Relaxed structures: LaNi2Ga

Films of LaNi2Ga with (10-10) faces were cut to different thicknesses. Each has the bulk's composition, and bare surfaces. Indices refer to the conventional cell of the ordered crystal (P63/mmc). The in-plane lattice was held at the bulk's, and all atoms relaxed.

The (10-10) surface of LaNi2Ga (P63/mmc), 3.6 Å film, relaxed in r2SCAN:
8
Lattice="4.179 0 0 0 9.6456 0 0 0 15.3995" pbc="T T F"
La 0 2.411 6.19
Ni 0 5.947 7.179
Ni 0 8.521 7.179
Ga 2.09 0 7.7
Ga 2.09 4.823 7.7
Ni 0 1.124 8.22
Ni 0 3.699 8.22
La 0 7.234 9.21

The (10-10) surface of LaNi2Ga (P63/mmc), 3.6 Å film, relaxed in PBEsol:
8
Lattice="4.1555 0 0 0 9.467 0 0 0 15.3995" pbc="T T F"
La 0 2.367 6.222
Ni 0 5.835 7.135
Ni 0 8.366 7.135
Ga 2.078 0 7.7
Ga 2.078 4.734 7.7
Ni 0 1.101 8.264
Ni 0 3.632 8.264
La 0 7.1 9.177

The (10-10) surface of LaNi2Ga (P63/mmc), 7.2 Å film, relaxed in r2SCAN:
16
Lattice="4.179 0 0 0 9.6456 0 0 0 18.9987" pbc="T T F"
La 0 2.411 6.596
Ni 0 4.962 6.652
Ni 0 9.506 6.652
Ga 2.09 0.118 7.716
Ga 2.09 4.705 7.716
La 0 7.234 8.63
Ni 0 0.538 8.97
Ni 0 4.285 8.97
Ni 2.09 5.361 10.029
Ni 2.09 9.108 10.029
La 2.09 2.411 10.369
Ga 0 4.941 11.283
Ga 0 9.528 11.283
Ni 2.09 0.14 12.347
Ni 2.09 4.683 12.347
La 2.09 7.234 12.402

The (10-10) surface of LaNi2Ga (P63/mmc), 7.2 Å film, relaxed in PBEsol:
16
Lattice="4.1555 0 0 0 9.467 0 0 0 18.9987" pbc="T T F"
La 0 2.367 6.607
Ni 0 4.915 6.661
Ni 0 9.285 6.661
Ga 2.078 0.107 7.718
Ga 2.078 4.626 7.718
La 0 7.1 8.657
Ni 0 0.555 8.968
Ni 0 4.178 8.968
Ni 2.078 5.289 10.03
Ni 2.078 8.912 10.03
La 2.078 2.367 10.342
Ga 0 4.841 11.281
Ga 0 9.36 11.281
Ni 2.078 0.182 12.338
Ni 2.078 4.552 12.338
La 2.078 7.1 12.392

The (10-10) surface of LaNi2Ga (P63/mmc), 10.8 Å film, relaxed in r2SCAN:
24
Lattice="4.179 0 0 0 9.6456 0 0 0 22.5979" pbc="T T F"
La 0 2.411 6.597
Ni 0 5.004 6.627
Ni 0 9.464 6.627
Ga 2.09 0.088 7.684
Ga 2.09 4.735 7.684
La 0 7.234 8.663
Ni 0 0.484 8.941
Ni 0 4.339 8.941
Ni 2.09 5.224 10.084
Ni 2.09 9.244 10.084
La 2.09 2.411 10.231
Ga 0 0 11.299
Ga 0 4.823 11.299
La 2.09 7.234 12.367
Ni 2.09 0.401 12.514
Ni 2.09 4.421 12.514
Ni 0 5.307 13.657
Ni 0 9.162 13.657
La 0 2.411 13.935
Ga 2.09 4.911 14.914
Ga 2.09 9.557 14.914
Ni 0 0.182 15.971
Ni 0 4.641 15.971
La 0 7.234 16.001

The (10-10) surface of LaNi2Ga (P63/mmc), 10.8 Å film, relaxed in PBEsol:
24
Lattice="4.1555 0 0 0 9.467 0 0 0 22.5979" pbc="T T F"
La 0 2.367 6.623
Ni 0 4.964 6.652
Ni 0 9.237 6.652
Ga 2.078 0.078 7.698
Ga 2.078 4.656 7.698
La 0 7.1 8.713
Ni 0 0.514 8.949
Ni 0 4.22 8.949
Ni 2.078 5.153 10.089
Ni 2.078 9.048 10.089
La 2.078 2.367 10.22
Ga 0 0 11.299
Ga 0 4.734 11.299
La 2.078 7.1 12.378
Ni 2.078 0.419 12.509
Ni 2.078 4.314 12.509
Ni 0 5.247 13.649
Ni 0 8.953 13.649
La 0 2.367 13.885
Ga 2.078 4.811 14.9
Ga 2.078 9.389 14.9
Ni 0 0.23 15.946
Ni 0 4.503 15.946
La 0 7.1 15.974

The (10-10) surface of LaNi2Ga (P63/mmc), 14.4 Å film, relaxed in r2SCAN:
32
Lattice="4.179 0 0 0 9.6456 0 0 0 26.1971" pbc="T T F"
La 0 2.411 6.593
Ni 0 5.002 6.631
Ni 0 9.466 6.631
Ga 2.09 0.098 7.685
Ga 2.09 4.725 7.685
La 0 7.234 8.674
Ni 0 0.484 8.938
Ni 0 4.339 8.938
Ni 2.09 5.252 10.08
Ni 2.09 9.216 10.08
La 2.09 2.411 10.191
Ga 0 4.85 11.278
Ga 0 9.618 11.278
La 2.09 7.234 12.411
Ni 2.09 0.369 12.5
Ni 2.09 4.454 12.5
Ni 0 5.192 13.697
Ni 0 9.277 13.697
La 0 2.411 13.786
Ga 2.09 0.027 14.919
Ga 2.09 4.795 14.919
La 0 7.234 16.006
Ni 0 0.429 16.117
Ni 0 4.394 16.117
Ni 2.09 5.307 17.26
Ni 2.09 9.162 17.26
La 2.09 2.411 17.523
Ga 0 4.921 18.513
Ga 0 9.547 18.513
Ni 2.09 0.18 19.567
Ni 2.09 4.643 19.567
La 2.09 7.234 19.604

The (10-10) surface of LaNi2Ga (P63/mmc), 14.4 Å film, relaxed in PBEsol:
32
Lattice="4.1555 0 0 0 9.467 0 0 0 26.1971" pbc="T T F"
La 0 2.367 6.626
Ni 0 4.956 6.66
Ni 0 9.245 6.66
Ga 2.078 0.086 7.708
Ga 2.078 4.648 7.708
La 0 7.1 8.729
Ni 0 0.509 8.954
Ni 0 4.225 8.954
Ni 2.078 5.18 10.095
Ni 2.078 9.021 10.095
La 2.078 2.367 10.197
Ga 0 4.763 11.287
Ga 0 9.438 11.287
La 2.078 7.1 12.44
Ni 2.078 0.39 12.501
Ni 2.078 4.343 12.501
Ni 0 5.124 13.696
Ni 0 9.077 13.696
La 0 2.367 13.758
Ga 2.078 0.029 14.91
Ga 2.078 4.704 14.91
La 0 7.1 16
Ni 0 0.446 16.102
Ni 0 4.287 16.102
Ni 2.078 5.242 17.243
Ni 2.078 8.958 17.243
La 2.078 2.367 17.468
Ga 0 4.819 18.489
Ga 0 9.381 18.489
Ni 2.078 0.222 19.537
Ni 2.078 4.511 19.537
La 2.078 7.1 19.571
